Relaxed structures: WOCl4

In WOCl4, every W atom was replaced by Mo or Te. Each began in the structure of WOCl4, and the atoms and the lattice relaxed within its symmetry.

WOCl4 (I4), relaxed in vdW-DF3-opt1 (Quantum ESPRESSO):
{"group": "I4", "cell": {"a": 8.343, "c": 3.872}, "sites": [["Cl", "8c", 0.0728, 0.7363, 0.9547], ["O", "2a", 0, 0, 0.4341], ["W", "2a", 0, 0, 0.8866]]}

WOCl4 (I4), relaxed in optB88-vdW (SIESTA):
{"group": "I4", "cell": {"a": 8.454, "c": 3.901}, "sites": [["Cl", "8c", 0.072, 0.7374, 0.954], ["O", "2a", 0, 0, 0.4341], ["W", "2a", 0, 0, 0.8895]]}

MoOCl4 (I4), relaxed in r2SCAN+rVV10 (VASP):
{"group": "I4", "cell": {"a": 8.273, "c": 3.997}, "sites": [["Cl", "8c", 0.073, 0.7364, 0.958], ["Mo", "2a", 0, 0, 0.8658], ["O", "2a", 0, 0, 0.4418]]}

MoOCl4 (I4), relaxed in optB88-vdW (SIESTA):
{"group": "I4", "cell": {"a": 8.333, "c": 3.966}, "sites": [["Cl", "8c", 0.0744, 0.7347, 0.9574], ["Mo", "2a", 0, 0, 0.8741], ["O", "2a", 0, 0, 0.4356]]}

TeOCl4 (I4/m), unstable to distortion according to a learned potential, relaxed in r2SCAN+rVV10 (VASP):
{"group": "I4/m", "cell": {"a": 8.585, "c": 3.819}, "sites": [["Cl", "8h", 0.066, 0.7363, 0.5], ["O", "2a", 0, 0, 0], ["Te", "2b", 0, 0, 0.5]]}

TeOCl4 (I4/m), unstable to distortion according to a learned potential, relaxed in rev-vdW-DF2 (VASP):
{"group": "I4/m", "cell": {"a": 8.566, "c": 3.874}, "sites": [["Cl", "8h", 0.067, 0.7316, 0.5], ["O", "2a", 0, 0, 0], ["Te", "2b", 0, 0, 0.5]]}

TeOCl4 (I4/m), unstable to distortion according to a learned potential, relaxed in vdW-DF3-opt1 (Quantum ESPRESSO):
{"group": "I4/m", "cell": {"a": 8.448, "c": 3.883}, "sites": [["Cl", "8h", 0.0688, 0.7273, 0.5], ["O", "2a", 0, 0, 0], ["Te", "2b", 0, 0, 0.5]]}

TeOCl4 (I4/m), held on the lattice of WOCl4, relaxed in r2SCAN+rVV10 (VASP):
{"group": "I4/m", "cell": {"a": 8.411, "c": 3.891}, "sites": [["Cl", "8h", 0.0686, 0.7314, 0.5], ["O", "2a", 0, 0, 0], ["Te", "2b", 0, 0, 0.5]]}

TeOCl4 (I4/m), held on the lattice of WOCl4, relaxed in rev-vdW-DF2 (VASP):
{"group": "I4/m", "cell": {"a": 8.451, "c": 3.884}, "sites": [["Cl", "8h", 0.069, 0.7284, 0.5], ["O", "2a", 0, 0, 0], ["Te", "2b", 0, 0, 0.5]]}
